Relaxed structures: ZrNBr

Sheets with different numbers of (001) layers were taken from layered ZrNBr, stacked as in the bulk. Indices refer to the conventional cell of the ordered crystal (Pmmn). Each sheet stands free in vacuum, and its atoms and in-plane lattice relaxed.

A sheet of ZrNBr (Pmmn), 1 layer, relaxed in r2SCAN+D3(BJ) (VASP):
6
Lattice="3.6099 0 0 0 4.1023 0 0 0 18.9412" pbc="T T F"
Br 1.805 2.051 6.492
Zr 0 2.051 8.582
N 0 0 9.195
N 1.805 2.051 9.746
Zr 1.805 0 10.359
Br 0 0 12.449

A sheet of ZrNBr (Pmmn), 1 layer, relaxed in LDA (CP2K):
6
Lattice="3.5633 0 0 0 4.0566 0 0 0 18.9412" pbc="T T F"
Br 1.782 2.028 6.536
Zr 0 2.028 8.592
N 0 0 9.197
N 1.782 2.028 9.744
Zr 1.782 0 10.349
Br 0 0 12.405

A sheet of ZrNBr (Pmmn), 2 layers, relaxed in r2SCAN+D3(BJ) (VASP):
12
Lattice="3.6101 0 0 0 4.1029 0 0 0 27.6083" pbc="T T F"
Br 1.805 2.051 6.47
Zr 0 2.051 8.559
N 0 0 9.171
N 1.805 2.051 9.723
Zr 1.805 0 10.335
Br 0 0 12.42
Br 1.805 2.051 15.189
Zr 0 2.051 17.273
N 0 0 17.885
N 1.805 2.051 18.437
Zr 1.805 0 19.049
Br 0 0 21.138

A sheet of ZrNBr (Pmmn), 2 layers, relaxed in LDA (CP2K):
12
Lattice="3.5646 0 0 0 4.0583 0 0 0 27.6083" pbc="T T F"
Br 1.782 2.029 6.63
Zr 0 2.029 8.686
N 0 0 9.288
N 1.782 2.029 9.838
Zr 1.782 0 10.441
Br 0 0 12.497
Br 1.782 2.029 15.111
Zr 0 2.029 17.167
N 0 0 17.77
N 1.782 2.029 18.32
Zr 1.782 0 18.922
Br 0 0 20.978

A sheet of ZrNBr (Pmmn), 3 layers, relaxed in r2SCAN+D3(BJ) (VASP):
18
Lattice="3.6094 0 0 0 4.1029 0 0 0 36.2755" pbc="T T F"
Br 1.805 2.051 6.439
Zr 0 2.051 8.529
N 0 0 9.14
N 1.805 2.051 9.694
Zr 1.805 0 10.305
Br 0 0 12.389
Br 1.805 2.051 15.166
Zr 0 2.051 17.251
N 0 0 17.86
N 1.805 2.051 18.416
Zr 1.805 0 19.025
Br 0 0 21.109
Br 1.805 2.051 23.886
Zr 0 2.051 25.971
N 0 0 26.582
N 1.805 2.051 27.136
Zr 1.805 0 27.747
Br 0 0 29.837

A sheet of ZrNBr (Pmmn), 3 layers, relaxed in PBE+D3(BJ) (VASP):
18
Lattice="3.6032 0 0 0 4.1066 0 0 0 36.2755" pbc="T T F"
Br 1.802 2.053 6.488
Zr 0 2.053 8.582
N 0 0 9.184
N 1.802 2.053 9.752
Zr 1.802 0 10.353
Br 0 0 12.441
Br 1.802 2.053 15.167
Zr 0 2.053 17.253
N 0 0 17.852
N 1.802 2.053 18.423
Zr 1.802 0 19.022
Br 0 0 21.109
Br 1.802 2.053 23.835
Zr 0 2.053 25.922
N 0 0 26.524
N 1.802 2.053 27.092
Zr 1.802 0 27.694
Br 0 0 29.787

A sheet of ZrNBr (Pmmn), 3 layers, relaxed in LDA (CP2K):
18
Lattice="3.5656 0 0 0 4.0575 0 0 0 36.2755" pbc="T T F"
Br 1.783 2.029 6.722
Zr 0 2.029 8.777
N 0 0 9.382
N 1.783 2.029 9.928
Zr 1.783 0 10.533
Br 0 0 12.589
Br 1.783 2.029 15.204
Zr 0 2.029 17.26
N 0 0 17.864
N 1.783 2.029 18.412
Zr 1.783 0 19.015
Br 0 0 21.071
Br 1.783 2.029 23.687
Zr 0 2.029 25.743
N 0 0 26.347
N 1.783 2.029 26.894
Zr 1.783 0 27.498
Br 0 0 29.554
